Relaxed structures: TiPt3

Films of TiPt3 with (111) faces were cut to different thicknesses. Each has the bulk's composition, and bare surfaces. The in-plane lattice was held at the bulk's, and all atoms relaxed.

The (111) surface of TiPt3 (Pm-3m), 4.5 Å film, relaxed in PBEsol (VASP):
8
Lattice="5.513 0 0 -2.7565 4.7744 0 0 0 15.2506" pbc="T T F"
Pt 0 1.622 6.475
Pt -1.352 3.964 6.475
Pt 1.352 3.964 6.475
Ti 2.756 1.591 6.733
Ti 0 3.183 8.518
Pt 1.404 0.811 8.776
Pt 4.109 0.811 8.776
Pt 2.756 3.153 8.776

The (111) surface of TiPt3 (Pm-3m), 6.8 Å film, relaxed in PBEsol (VASP):
12
Lattice="5.513 0 0 -2.7565 4.7744 0 0 0 17.5012" pbc="T T F"
Pt 0 1.634 6.529
Pt -1.341 3.957 6.529
Pt 1.341 3.957 6.529
Ti 2.756 1.591 6.57
Pt 1.378 0.796 8.751
Pt 4.135 0.796 8.751
Ti 0 3.183 8.751
Pt 2.756 3.183 8.751
Ti 0 0 10.931
Pt -1.341 2.408 10.972
Pt 1.341 2.408 10.972
Pt 0 4.732 10.972

The (111) surface of TiPt3 (Pm-3m), 9.0 Å film, relaxed in PBEsol (VASP):
16
Lattice="5.513 0 0 -2.7565 4.7744 0 0 0 19.7518" pbc="T T F"
Pt 0 1.625 6.5
Pt -1.349 3.962 6.5
Pt 1.349 3.962 6.5
Ti 2.756 1.591 6.627
Ti 0 3.183 8.565
Pt 1.375 0.794 8.76
Pt 4.138 0.794 8.76
Pt 2.756 3.187 8.76
Pt -1.375 2.389 10.991
Pt 1.375 2.389 10.991
Pt 0 4.77 10.991
Ti 0 0 11.187
Ti 2.756 1.591 13.125
Pt 0 1.558 13.252
Pt -1.407 3.995 13.252
Pt 1.407 3.995 13.252
